Relaxed structures: La3In2Ge

The outermost plane of In on both faces of a (10-10) film of La3In2Ge was replaced by Mg, Al or Ga. The film has 12 atoms in its cell. They relaxed, at the in-plane lattice that an earlier step gave it.

A (10-10) film of La3In2Ge, about 9 Å thick (on the ordered crystal's own axes), relaxed in PBEsol (VASP):
12
Lattice="5.3772 0 0 0 6.67 0 0 0 20.7606" pbc="T T F"
In 0 5.804 6.573
La 0 2.568 6.691
Ge 2.689 3.148 7.951
La 2.689 6.364 8.016
In 0 0.835 9.526
La 0 4.174 9.746
La 2.689 2.496 11.014
In 2.689 5.835 11.235
La 0 0.306 12.744
Ge 0 3.522 12.809
La 2.689 4.102 14.07
In 2.689 0.866 14.187

A (10-10) film of La3In2Ge, about 9 Å thick (on the ordered crystal's own axes), with Mg for the outermost In, relaxed in PBEsol (VASP):
12
Lattice="5.3772 0 0 0 6.67 0 0 0 20.6197" pbc="T T F"
Mg 0 5.507 6.308
La 0 2.29 6.777
Ge 2.689 3.263 7.783
La 2.689 6.407 7.92
In 0 0.799 9.548
La 0 4.195 9.761
La 2.689 2.475 10.859
In 2.689 5.871 11.072
La 0 0.263 12.7
Ge 0 3.407 12.836
La 2.689 4.38 13.842
Mg 2.689 1.163 14.312

A (10-10) film of La3In2Ge, about 9 Å thick (on the ordered crystal's own axes), with Al for the outermost In, relaxed in PBEsol (VASP):
12
Lattice="5.3772 0 0 0 6.67 0 0 0 20.6197" pbc="T T F"
La 0 2.642 6.681
Al 0 5.859 6.83
Ge 2.689 3.184 7.896
La 2.689 6.373 7.906
In 0 0.816 9.454
La 0 4.2 9.706
La 2.689 2.47 10.914
In 2.689 5.854 11.166
La 0 0.297 12.714
Ge 0 3.486 12.723
Al 2.689 0.811 13.79
La 2.689 4.028 13.939

A (10-10) film of La3In2Ge, about 9 Å thick (on the ordered crystal's own axes), with Ga for the outermost In, relaxed in PBEsol (VASP):
12
Lattice="5.3772 0 0 0 6.67 0 0 0 20.6197" pbc="T T F"
La 0 2.681 6.718
Ga 0 5.834 6.949
La 2.689 6.397 7.829
Ge 2.689 3.189 7.907
In 0 0.806 9.498
La 0 4.208 9.724
La 2.689 2.462 10.895
In 2.689 5.864 11.122
Ge 0 3.481 12.713
La 0 0.273 12.791
Ga 2.689 0.836 13.671
La 2.689 3.989 13.901
